Relaxed structures: Ag5F3Br2

One point defect at a time was put into Ag5F3Br2: Ag vacancy (10-fold site); Ag vacancy (4-fold site); Ag interstitial. The perfect cell has 30 atoms. Its lattice was held, and the atoms relaxed.

Ag5F3Br2 (C2/m), relaxed in r2SCAN:
{"group": "C2/m", "cell": {"a": 12.574, "b": 4.0, "c": 8.8, "beta": 124.15}, "sites": [["Ag", "2a", 0, 0, 0], ["Ag", "4i", 0.0873, 0, 0.4356], ["Ag", "4i", 0.2027, 0.5, 0.8127], ["Br", "4i", 0.1643, 0.5, 0.2615], ["F", "2d", 0, 0.5, 0.5], ["F", "4i", 0.1154, 0, 0.8509]]}

A neutral Ag vacancy (10-fold site) in Ag5F3Br2 (C2/m), 30-atom cell, relaxed in r2SCAN:
{"group": "C2/m", "cell": {"a": 12.574, "b": 12.0, "c": 8.8, "beta": 124.15}, "sites": [["Ag", "4g", 0, 0.3307, 0], ["Ag", "4i", 0.0788, 0, 0.4001], ["Ag", "4i", 0.2022, 0.5, 0.8131], ["Ag", "8j", 0.089, 0.3288, 0.4408], ["Ag", "8j", 0.2069, 0.1669, 0.8095], ["Br", "4i", 0.1599, 0.5, 0.2603], ["Br", "8j", 0.1654, 0.1648, 0.2571], ["F", "2d", 0, 0.5, 0.5], ["F", "4h", 0, 0.1534, 0.5], ["F", "4i", 0.136, 0, 0.8604], ["F", "8j", 0.111, 0.329, 0.8426]]}

A neutral Ag vacancy (10-fold site) in Ag5F3Br2 (C2/m), 30-atom cell, relaxed in PBEsol:
{"group": "C2/m", "cell": {"a": 12.564, "b": 11.946, "c": 8.536, "beta": 125.1}, "sites": [["Ag", "4g", 0, 0.3303, 0], ["Ag", "4i", 0.0787, 0, 0.3953], ["Ag", "4i", 0.207, 0.5, 0.8054], ["Ag", "8j", 0.0908, 0.3264, 0.4455], ["Ag", "8j", 0.2167, 0.1664, 0.8015], ["Br", "4i", 0.1538, 0.5, 0.2599], ["Br", "8j", 0.1606, 0.1627, 0.2572], ["F", "2d", 0, 0.5, 0.5], ["F", "4h", 0, 0.147, 0.5], ["F", "4i", 0.1447, 0, 0.8594], ["F", "8j", 0.1155, 0.3251, 0.8353]]}

A neutral Ag vacancy (4-fold site) in Ag5F3Br2 (C2/m), 30-atom cell, relaxed in r2SCAN:
29
Lattice="-5.1041 0 7.1681 6.2856 -6.0001 0.1429 6.2856 6.0001 0.1429" pbc="T T T"
Ag 0.024 0 0.038
F 4.2 -2.356 1.105
F 4.2 2.356 1.105
F 10.313 0 1.363
Ag 8.98 -1.959 1.689
Ag 8.98 1.959 1.689
Br 0.834 -1.971 1.904
Br 0.834 1.971 1.904
Br 6.976 0 1.969
Ag -1.024 0 3.101
Ag 5.132 -1.993 3.197
Ag 5.132 1.993 3.197
F 3.838 -4.009 3.796
F 3.779 0 3.85
F 3.838 4.009 3.796
Ag 2.333 -1.933 4.166
Ag 8.616 0 4.166
Ag 2.333 1.933 4.166
Br 6.72 -1.983 5.454
Br 0.354 0 5.479
Br 6.72 1.983 5.454
Ag -1.733 -1.951 6.034
F -3.052 0 6.012
Ag -1.733 1.951 6.034
Ag 4.775 0 6.058
F 3.397 -1.954 6.286
F 3.397 1.954 6.286
Ag 1.203 -2.093 7.237
Ag 1.203 2.093 7.237

A neutral Ag vacancy (4-fold site) in Ag5F3Br2 (C2/m), 30-atom cell, relaxed in PBEsol:
29
Lattice="-5.0789 0 6.8606 6.2802 -5.9731 0.1551 6.2802 5.9731 0.1551" pbc="T T T"
Ag 0.043 0 0.026
F 4.124 -2.361 1.167
F 4.124 2.361 1.167
F 10.11 0 1.276
Ag 8.847 -1.949 1.7
Ag 8.847 1.949 1.7
Br 7.053 -3.994 1.961
Br 6.863 0 1.956
Br 7.053 3.994 1.961
Ag -0.967 0 2.832
Ag 5.127 -1.981 3.182
Ag 5.127 1.981 3.182
F 3.936 -4.064 3.654
F 3.624 0 3.652
F 3.936 4.064 3.654
Ag 2.312 -1.975 3.981
Ag 8.639 0 3.992
Ag 2.312 1.975 3.981
Br 0.539 -4.007 5.118
Br 0.539 4.007 5.118
Br 0.384 0 5.256
Ag 4.893 0 5.69
Ag -1.575 -1.929 5.786
F -2.959 0 5.776
Ag -1.575 1.929 5.786
F 3.505 -1.974 5.987
F 3.505 1.974 5.987
Ag 1.22 -2.036 6.944
Ag 1.22 2.036 6.944

A neutral Ag interstitial in Ag5F3Br2 (C2/m), 30-atom cell, relaxed in r2SCAN:
31
Lattice="-5.1041 0 7.1681 6.2856 -6.0001 0.1429 6.2856 6.0001 0.1429" pbc="T T T"
Ag 4.693 0 0.914
F 10.297 0 0.979
F 3.61 -1.972 1.48
F 3.61 1.972 1.48
Ag 9.09 -1.916 1.606
Ag 9.09 1.916 1.606
Br 6.639 -3.719 1.818
Br 6.639 3.719 1.818
Ag 1.95 0 1.969
Br 7.273 0 2.342
Ag -1.12 0 2.805
Ag 5.143 -1.966 3.393
Ag 5.143 1.966 3.393
F 3.712 0 3.573
F 3.888 -4.127 3.9
Ag 2.335 -2.232 3.909
Ag 2.335 2.232 3.909
F 3.888 4.127 3.9
Ag 8.806 0 4.709
Br 0.65 0 4.923
Br 0.569 -3.922 5.372
Br 0.569 3.922 5.372
Ag 4.759 0 5.756
Ag -1.387 -1.996 6.089
F 3.55 -2.036 6.098
Ag -1.387 1.996 6.089
F 3.55 2.036 6.098
F -2.631 0 6.57
Ag 1.477 -1.69 7.045
Ag 1.477 1.69 7.045
Ag 7.48 0 7.332

A neutral Ag interstitial in Ag5F3Br2 (C2/m), 30-atom cell, relaxed in PBEsol:
31
Lattice="-5.0789 0 6.8606 6.2802 -5.9731 0.1551 6.2802 5.9731 0.1551" pbc="T T T"
Ag 4.677 0 0.92
F 10.125 0 1.029
F 3.623 -2.036 1.4
F 3.623 2.036 1.4
Ag 8.912 -1.897 1.679
Ag 8.912 1.897 1.679
Br 6.661 -3.682 1.761
Ag 1.89 0 1.839
Br 6.661 3.682 1.761
Br 7.119 0 2.316
Ag -1.029 0 2.604
Ag 5.129 -1.97 3.298
Ag 5.129 1.97 3.298
F 3.619 0 3.447
F 3.933 -4.151 3.742
F 3.933 4.151 3.742
Ag 2.335 -2.188 3.767
Ag 2.335 2.188 3.767
Ag 8.788 0 4.518
Br 0.613 0 4.723
Br 0.646 -3.887 5.148
Br 0.646 3.887 5.148
Ag 4.939 0 5.47
Ag -1.257 -1.992 5.81
Ag -1.257 1.992 5.81
F 3.659 -1.995 5.865
F 3.659 1.995 5.865
F -2.563 0 6.266
Ag 1.541 -1.645 6.734
Ag 1.541 1.645 6.734
Ag 7.403 0 7.041
